Relaxed structures: AuCu2In2

In AuCu2In2, every Cu atom was replaced by Ni, Pd or Ag. Each began in the structure of AuCu2In2, and the atoms and the lattice relaxed within its symmetry.

AuCu2In2 (I4mm), unstable to distortion according to a learned potential, relaxed in PBEsol:
{"group": "I4mm", "cell": {"a": 3.147, "c": 17.529}, "sites": [["Au", "2a", 0, 0, 0.4259], ["Cu", "2a", 0, 0, 0.0104], ["Cu", "2a", 0, 0, 0.5766], ["In", "2a", 0, 0, 0.172], ["In", "2a", 0, 0, 0.8152]]}

AuCu2In2 (I4mm), unstable to distortion according to a learned potential, relaxed in HSE06:
{"group": "I4mm", "cell": {"a": 3.202, "c": 17.579}, "sites": [["Au", "2a", 0, 0, 0.4251], ["Cu", "2a", 0, 0, 0.0092], ["Cu", "2a", 0, 0, 0.5774], ["In", "2a", 0, 0, 0.1734], ["In", "2a", 0, 0, 0.8149]]}

AuNi2In2 (I4mm), unstable to distortion according to a learned potential, relaxed in PBEsol:
{"group": "I4mm", "cell": {"a": 3.055, "c": 17.785}, "sites": [["Au", "2a", 0, 0, 0.4283], ["In", "2a", 0, 0, 0.1653], ["In", "2a", 0, 0, 0.8146], ["Ni", "2a", 0, 0, 0.0124], ["Ni", "2a", 0, 0, 0.5793]]}

AuNi2In2 (I4mm), unstable to distortion according to a learned potential, relaxed in HSE06 (doubtful: it relaxed to a cell whose proportions differ from the given one's by over 8%):
{"group": "I4mm", "cell": {"a": 3.18, "c": 16.737}, "sites": [["Au", "2a", 0, 0, 0.4261], ["In", "2a", 0, 0, 0.1648], ["In", "2a", 0, 0, 0.8153], ["Ni", "2a", 0, 0, 0.0094], ["Ni", "2a", 0, 0, 0.5843]]}

AuPd2In2 (I4mm), relaxed in PBEsol:
{"group": "I4mm", "cell": {"a": 3.567, "c": 14.164}, "sites": [["Au", "2a", 0, 0, 0.4063], ["In", "2a", 0, 0, 0.1818], ["In", "2a", 0, 0, 0.8094], ["Pd", "2a", 0, 0, 0.6058], ["Pd", "2a", 0, 0, 0.9966]]}

AuPd2In2 (I4mm), relaxed in HSE06:
{"group": "I4mm", "cell": {"a": 3.613, "c": 14.274}, "sites": [["Au", "2a", 0, 0, 0.406], ["In", "2a", 0, 0, 0.1793], ["In", "2a", 0, 0, 0.8101], ["Pd", "2a", 0, 0, 0.6091], ["Pd", "2a", 0, 0, 0.9955]]}

AuAg2In2 (I4mm), relaxed in PBEsol:
{"group": "I4mm", "cell": {"a": 3.634, "c": 14.641}, "sites": [["Ag", "2a", 0, 0, 0.001], ["Ag", "2a", 0, 0, 0.5951], ["Au", "2a", 0, 0, 0.4015], ["In", "2a", 0, 0, 0.1915], ["In", "2a", 0, 0, 0.811]]}

AuAg2In2 (I4mm), relaxed in HSE06:
{"group": "I4mm", "cell": {"a": 3.67, "c": 15.004}, "sites": [["Ag", "2a", 0, 0, 0.0008], ["Ag", "2a", 0, 0, 0.5945], ["Au", "2a", 0, 0, 0.4012], ["In", "2a", 0, 0, 0.1914], ["In", "2a", 0, 0, 0.8122]]}

AuPd2In2 (I4mm), held on the lattice of AuCu2In2, relaxed in r2SCAN:
{"group": "I4mm", "cell": {"a": 3.167, "c": 17.704}, "sites": [["Au", "2a", 0, 0, 0.4134], ["In", "2a", 0, 0, 0.1776], ["In", "2a", 0, 0, 0.813], ["Pd", "2a", 0, 0, 0.0031], ["Pd", "2a", 0, 0, 0.5929]]}

AuPd2In2 (I4mm), held on the lattice of AuCu2In2, relaxed in PBEsol:
{"group": "I4mm", "cell": {"a": 3.147, "c": 17.529}, "sites": [["Au", "2a", 0, 0, 0.4135], ["In", "2a", 0, 0, 0.1783], ["In", "2a", 0, 0, 0.8127], ["Pd", "2a", 0, 0, 0.0031], ["Pd", "2a", 0, 0, 0.5925]]}

AuPd2In2 (I4mm), held on the lattice of AuCu2In2, relaxed in HSE06:
{"group": "I4mm", "cell": {"a": 3.202, "c": 17.579}, "sites": [["Au", "2a", 0, 0, 0.4135], ["In", "2a", 0, 0, 0.1767], ["In", "2a", 0, 0, 0.8132], ["Pd", "2a", 0, 0, 0.0028], ["Pd", "2a", 0, 0, 0.5938]]}
